Relaxed structures: CrAl2

The outermost plane of Al on both faces of a (001) film of CrAl2 was replaced by Mg, Ga or In. The film has 12 atoms in its cell. They relaxed, at the in-plane lattice that an earlier step gave it.

A (001) film of CrAl2, about 12 Å thick, spin-polarized, relaxed in PBEsol:
12
Lattice="3.8246 0 0 0 3.8246 0 0 0 22.78" pbc="T T F"
Al 0 0 6.399
Cr 1.912 1.912 6.719
Al 1.912 0 8.499
Al 0 1.912 8.498
Cr 1.912 1.912 10.317
Al 0 0 10.505
Al 0 1.912 12.275
Cr 1.912 0 12.463
Al 0 0 14.282
Al 1.912 1.912 14.281
Cr 1.912 0 16.061
Al 0 1.912 16.381

A (001) film of CrAl2, about 12 Å thick, spin-polarized, relaxed in r2SCAN (doubtful):
12
Lattice="3.8246 0 0 0 3.8246 0 0 0 22.78" pbc="T T F"
Al 0 0 6.315
Cr 1.912 1.912 6.474
Al 1.912 0 8.393
Al 0 1.912 8.399
Cr 1.912 1.912 10.302
Al 0 0 10.458
Al 0 1.912 12.322
Cr 1.912 0 12.478
Al 0 0 14.381
Al 1.912 1.912 14.387
Cr 1.912 0 16.306
Al 0 1.912 16.465

A (001) film of CrAl2, about 12 Å thick, with Mg for the outermost Al, spin-polarized, relaxed in PBEsol:
12
Lattice="3.8246 0 0 0 3.8246 0 0 0 22.9816" pbc="T T F"
Mg 0 0 6.121
Cr 1.912 1.912 6.952
Al 1.912 0 8.626
Al 0 1.912 8.625
Cr 1.912 1.912 10.416
Al 0 0 10.618
Al 0 1.912 12.364
Cr 1.912 0 12.566
Al 0 0 14.357
Al 1.912 1.912 14.356
Cr 1.912 0 16.03
Mg 0 1.912 16.861

A (001) film of CrAl2, about 12 Å thick, with Mg for the outermost Al, spin-polarized, relaxed in r2SCAN (doubtful):
12
Lattice="3.8246 0 0 0 3.8246 0 0 0 22.9816" pbc="T T F"
Mg 0 0 5.981
Cr 1.912 1.912 6.74
Al 1.912 0 8.535
Al 0 1.912 8.541
Cr 1.912 1.912 10.413
Al 0 0 10.571
Al 0 1.912 12.411
Cr 1.912 0 12.568
Al 0 0 14.44
Al 1.912 1.912 14.447
Cr 1.912 0 16.241
Mg 0 1.912 17

A (001) film of CrAl2, about 12 Å thick, with Ga for the outermost Al, spin-polarized, relaxed in PBEsol:
12
Lattice="3.8246 0 0 0 3.8246 0 0 0 22.9816" pbc="T T F"
Ga 0 0 6.513
Cr 1.912 1.912 6.761
Al 1.912 0 8.595
Al 0 1.912 8.593
Cr 1.912 1.912 10.424
Al 0 0 10.602
Al 0 1.912 12.38
Cr 1.912 0 12.557
Al 0 0 14.389
Al 1.912 1.912 14.386
Cr 1.912 0 16.221
Ga 0 1.912 16.469

A (001) film of CrAl2, about 12 Å thick, with Ga for the outermost Al, spin-polarized, relaxed in r2SCAN (doubtful):
12
Lattice="3.8246 0 0 0 3.8246 0 0 0 22.9816" pbc="T T F"
Ga 0 0 6.443
Cr 1.912 1.912 6.532
Al 1.912 0 8.496
Al 0 1.912 8.501
Cr 1.912 1.912 10.405
Al 0 0 10.56
Al 0 1.912 12.422
Cr 1.912 0 12.577
Al 0 0 14.481
Al 1.912 1.912 14.485
Cr 1.912 0 16.45
Ga 0 1.912 16.538

A (001) film of CrAl2, about 12 Å thick, with In for the outermost Al, spin-polarized, relaxed in PBEsol:
12
Lattice="3.8246 0 0 0 3.8246 0 0 0 22.9816" pbc="T T F"
In 0 0 6.19
Cr 1.912 1.912 6.868
Al 1.912 0 8.622
Al 0 1.912 8.621
Cr 1.912 1.912 10.428
Al 0 0 10.611
Al 0 1.912 12.371
Cr 1.912 0 12.553
Al 0 0 14.36
Al 1.912 1.912 14.359
Cr 1.912 0 16.113
In 0 1.912 16.791

A (001) film of CrAl2, about 12 Å thick, with In for the outermost Al, spin-polarized, relaxed in r2SCAN (doubtful):
12
Lattice="3.8246 0 0 0 3.8246 0 0 0 22.9816" pbc="T T F"
In 0 0 6.026
Cr 1.912 1.912 6.631
Al 1.912 0 8.526
Al 0 1.912 8.526
Cr 1.912 1.912 10.405
Al 0 0 10.559
Al 0 1.912 12.422
Cr 1.912 0 12.577
Al 0 0 14.455
Al 1.912 1.912 14.456
Cr 1.912 0 16.351
In 0 1.912 16.955
